Relaxed structures: IrInBi

In IrInBi, one Bi atom in 8 was replaced by Si or Sb. All runs used one cell of 24 atoms, in which the atoms and the lattice relaxed.

Si substituting for Bi in IrInBi (F-43m), 1 in 8, relaxed in LDA (VASP):
{"group": "F-43m", "cell": {"a": 12.805}, "sites": [["Bi", "4c", 0.25, 0.25, 0.25], ["Bi", "24f", 0, 0, 0.251], ["In", "4a", 0, 0, 0], ["In", "4b", 0, 0, 0.5], ["In", "24g", 0.0032, 0.25, 0.75], ["Ir", "16e", 0.1265, 0.1265, 0.1265], ["Ir", "16e", 0.136, 0.136, 0.636], ["Si", "4d", 0.25, 0.25, 0.75]]}

Sb substituting for Bi in IrInBi (F-43m), 1 in 8, relaxed in LDA (VASP):
{"group": "F-43m", "cell": {"a": 12.867}, "sites": [["Bi", "4c", 0.25, 0.25, 0.25], ["Bi", "24f", 0, 0, 0.2504], ["In", "4a", 0, 0, 0], ["In", "4b", 0, 0, 0.5], ["In", "24g", 0.0009, 0.25, 0.75], ["Ir", "16e", 0.1256, 0.1256, 0.1256], ["Ir", "16e", 0.1286, 0.1286, 0.6286], ["Sb", "4d", 0.25, 0.25, 0.75]]}

Sb substituting for Bi in IrInBi (F-43m), 1 in 8, relaxed in TPSS (VASP):
{"group": "F-43m", "cell": {"a": 13.04}, "sites": [["Bi", "4c", 0.25, 0.25, 0.25], ["Bi", "24f", 0, 0, 0.2503], ["In", "4a", 0, 0, 0], ["In", "4b", 0, 0, 0.5], ["In", "24g", 0.0009, 0.25, 0.75], ["Ir", "16e", 0.1255, 0.1255, 0.1255], ["Ir", "16e", 0.1289, 0.1289, 0.6289], ["Sb", "4d", 0.25, 0.25, 0.75]]}
